Relaxed structures: ZnSiO3

In ZnSiO3, one Zn atom in 14 was replaced by Mg, Te or Pb. All runs used one cell of 70 atoms, in which the atoms and the lattice relaxed.

Mg substituting for Zn in ZnSiO3 (R-3), 1 in 14, relaxed in HSE06:
{"group": "R3", "cell": {"a": 12.547, "c": 13.796}, "sites": [["Mg", "3a", 0, 0, 0.1394], ["O", "9b", 0.0028, 0.6514, 0.4052], ["O", "9b", 0.0187, 0.3365, 0.9283], ["O", "9b", 0.0292, 0.9016, 0.7381], ["O", "9b", 0.0325, 0.5531, 0.9283], ["O", "9b", 0.0444, 0.5866, 0.262], ["O", "9b", 0.0497, 0.8906, 0.0714], ["O", "9b", 0.0629, 0.9234, 0.4041], ["O", "9b", 0.0664, 0.5749, 0.5951], ["O", "9b", 0.1252, 0.3781, 0.0712], ["O", "9b", 0.127, 0.0292, 0.2601], ["O", "9b", 0.1399, 0.0628, 0.5949], ["O", "9b", 0.1457, 0.3653, 0.4048], ["O", "9b", 0.1578, 0.3992, 0.7383], ["O", "9b", 0.1615, 0.0506, 0.9281], ["Si", "3a", 0, 0, 0.3398], ["Si", "3a", 0, 0, 0.6605], ["Si", "9b", 0.0472, 0.2379, 0.3267], ["Si", "9b", 0.0481, 0.2375, 0.0065], ["Si", "9b", 0.1427, 0.7142, 0.3395], ["Si", "9b", 0.1435, 0.7141, 0.661], ["Zn", "3a", 0, 0, 0.8692], ["Zn", "9b", 0.0472, 0.2378, 0.7982], ["Zn", "9b", 0.0478, 0.2387, 0.5354], ["Zn", "9b", 0.1413, 0.7144, 0.8681], ["Zn", "9b", 0.1431, 0.714, 0.1317]]}

Mg substituting for Zn in ZnSiO3 (R-3), 1 in 14, relaxed in PBEsol:
{"group": "R3", "cell": {"a": 12.587, "c": 13.754}, "sites": [["Mg", "3a", 0, 0, 0.8602], ["O", "9b", 0.0029, 0.3518, 0.4057], ["O", "9b", 0.0179, 0.6818, 0.9276], ["O", "9b", 0.0296, 0.1271, 0.7403], ["O", "9b", 0.032, 0.4788, 0.9279], ["O", "9b", 0.0449, 0.4588, 0.2614], ["O", "9b", 0.0504, 0.1613, 0.0728], ["O", "9b", 0.0628, 0.1401, 0.4058], ["O", "9b", 0.0657, 0.4911, 0.5943], ["O", "9b", 0.1246, 0.7467, 0.0721], ["O", "9b", 0.1277, 0.0982, 0.2612], ["O", "9b", 0.1398, 0.0769, 0.5949], ["O", "9b", 0.1459, 0.7799, 0.4057], ["O", "9b", 0.1581, 0.7587, 0.7392], ["O", "9b", 0.159, 0.1095, 0.9282], ["Si", "3a", 0, 0, 0.3397], ["Si", "3a", 0, 0, 0.6595], ["Si", "9b", 0.0474, 0.8101, 0.0059], ["Si", "9b", 0.0476, 0.8094, 0.327], ["Si", "9b", 0.1426, 0.4289, 0.3401], ["Si", "9b", 0.1439, 0.4291, 0.6601], ["Zn", "3a", 0, 0, 0.1308], ["Zn", "9b", 0.0474, 0.8097, 0.535], ["Zn", "9b", 0.0477, 0.8078, 0.7984], ["Zn", "9b", 0.1425, 0.4279, 0.1311], ["Zn", "9b", 0.1428, 0.4288, 0.8686]]}

Mg substituting for Zn in ZnSiO3 (R-3), 1 in 14, relaxed in r2SCAN:
{"group": "R3", "cell": {"a": 12.558, "c": 13.761}, "sites": [["Mg", "3a", 0, 0, 0.8599], ["O", "9b", 0.0031, 0.3518, 0.4054], ["O", "9b", 0.0179, 0.6818, 0.9279], ["O", "9b", 0.0295, 0.1272, 0.7401], ["O", "9b", 0.0321, 0.479, 0.9282], ["O", "9b", 0.0448, 0.4588, 0.2618], ["O", "9b", 0.0506, 0.1613, 0.0724], ["O", "9b", 0.0627, 0.1399, 0.4055], ["O", "9b", 0.0656, 0.4909, 0.5947], ["O", "9b", 0.1246, 0.7468, 0.0717], ["O", "9b", 0.1278, 0.0983, 0.2616], ["O", "9b", 0.1396, 0.0768, 0.5954], ["O", "9b", 0.1459, 0.78, 0.4053], ["O", "9b", 0.158, 0.7585, 0.7386], ["O", "9b", 0.1589, 0.1093, 0.9283], ["Si", "3a", 0, 0, 0.3398], ["Si", "3a", 0, 0, 0.6596], ["Si", "9b", 0.0474, 0.8102, 0.006], ["Si", "9b", 0.0476, 0.8094, 0.3269], ["Si", "9b", 0.1426, 0.4288, 0.3403], ["Si", "9b", 0.1439, 0.4292, 0.6599], ["Zn", "3a", 0, 0, 0.1314], ["Zn", "9b", 0.0473, 0.8097, 0.5344], ["Zn", "9b", 0.0478, 0.8078, 0.799], ["Zn", "9b", 0.1425, 0.4279, 0.1317], ["Zn", "9b", 0.1428, 0.4289, 0.868]]}

Pb substituting for Zn in ZnSiO3 (R-3), 1 in 14, relaxed in HSE06:
{"group": "R3", "cell": {"a": 12.615, "c": 14.099}, "sites": [["O", "9b", 0.0037, 0.3502, 0.4034], ["O", "9b", 0.0183, 0.6781, 0.9336], ["O", "9b", 0.0334, 0.1314, 0.7238], ["O", "9b", 0.0355, 0.4796, 0.9293], ["O", "9b", 0.0431, 0.4537, 0.2611], ["O", "9b", 0.0519, 0.1603, 0.0708], ["O", "9b", 0.0624, 0.1397, 0.404], ["O", "9b", 0.0693, 0.4954, 0.5971], ["O", "9b", 0.1235, 0.745, 0.0732], ["O", "9b", 0.1273, 0.0979, 0.2642], ["O", "9b", 0.1419, 0.0785, 0.5878], ["O", "9b", 0.1492, 0.7816, 0.4031], ["O", "9b", 0.1594, 0.7611, 0.746], ["O", "9b", 0.1809, 0.1227, 0.9356], ["Pb", "3a", 0, 0, 0.8692], ["Si", "3a", 0, 0, 0.3398], ["Si", "3a", 0, 0, 0.6495], ["Si", "9b", 0.0458, 0.8051, 0.0094], ["Si", "9b", 0.0491, 0.812, 0.3287], ["Si", "9b", 0.1395, 0.4263, 0.665], ["Si", "9b", 0.1417, 0.4269, 0.3343], ["Zn", "3a", 0, 0, 0.1338], ["Zn", "9b", 0.0468, 0.8102, 0.7918], ["Zn", "9b", 0.0512, 0.8077, 0.5379], ["Zn", "9b", 0.1445, 0.4297, 0.1305], ["Zn", "9b", 0.1449, 0.4255, 0.872]]}

Pb substituting for Zn in ZnSiO3 (R-3), 1 in 14, relaxed in PBEsol:
{"group": "R3", "cell": {"a": 12.657, "c": 14.016}, "sites": [["O", "9b", 0.0035, 0.3501, 0.4043], ["O", "9b", 0.0185, 0.6779, 0.9326], ["O", "9b", 0.0339, 0.1315, 0.7251], ["O", "9b", 0.0357, 0.4794, 0.9285], ["O", "9b", 0.0437, 0.454, 0.2601], ["O", "9b", 0.0515, 0.1596, 0.0708], ["O", "9b", 0.0623, 0.1399, 0.405], ["O", "9b", 0.0689, 0.4952, 0.596], ["O", "9b", 0.1241, 0.7452, 0.074], ["O", "9b", 0.1272, 0.0976, 0.2634], ["O", "9b", 0.1422, 0.079, 0.5875], ["O", "9b", 0.1488, 0.7814, 0.404], ["O", "9b", 0.1594, 0.7612, 0.7467], ["O", "9b", 0.1827, 0.1242, 0.9337], ["Pb", "3a", 0, 0, 0.8694], ["Si", "3a", 0, 0, 0.3402], ["Si", "3a", 0, 0, 0.6496], ["Si", "9b", 0.0459, 0.805, 0.0094], ["Si", "9b", 0.0492, 0.8122, 0.3285], ["Si", "9b", 0.1395, 0.426, 0.6644], ["Si", "9b", 0.142, 0.427, 0.3348], ["Zn", "3a", 0, 0, 0.134], ["Zn", "9b", 0.0466, 0.8097, 0.7933], ["Zn", "9b", 0.0513, 0.8077, 0.5378], ["Zn", "9b", 0.1441, 0.4295, 0.1306], ["Zn", "9b", 0.1448, 0.4258, 0.8717]]}

Pb substituting for Zn in ZnSiO3 (R-3), 1 in 14, relaxed in r2SCAN:
{"group": "R3", "cell": {"a": 12.628, "c": 14.035}, "sites": [["O", "9b", 0.0073, 0.6556, 0.4003], ["O", "9b", 0.0167, 0.3368, 0.9295], ["O", "9b", 0.0296, 0.9023, 0.7363], ["O", "9b", 0.0343, 0.552, 0.9297], ["O", "9b", 0.0453, 0.5881, 0.2598], ["O", "9b", 0.0585, 0.8762, 0.0654], ["O", "9b", 0.063, 0.921, 0.4124], ["O", "9b", 0.0646, 0.5722, 0.5869], ["O", "9b", 0.1206, 0.3769, 0.0728], ["O", "9b", 0.1316, 0.0338, 0.2755], ["O", "9b", 0.1398, 0.0623, 0.5955], ["O", "9b", 0.1462, 0.369, 0.4044], ["O", "9b", 0.1598, 0.0517, 0.9294], ["O", "9b", 0.1619, 0.4024, 0.737], ["Pb", "3a", 0, 0, 0.1305], ["Si", "3a", 0, 0, 0.3507], ["Si", "3a", 0, 0, 0.6598], ["Si", "9b", 0.0466, 0.2407, 0.0023], ["Si", "9b", 0.0482, 0.2396, 0.3319], ["Si", "9b", 0.1382, 0.7123, 0.657], ["Si", "9b", 0.1454, 0.7158, 0.3383], ["Zn", "3a", 0, 0, 0.8654], ["Zn", "9b", 0.048, 0.237, 0.5355], ["Zn", "9b", 0.0523, 0.2409, 0.7956], ["Zn", "9b", 0.1411, 0.718, 0.1296], ["Zn", "9b", 0.1434, 0.7133, 0.8728]]}
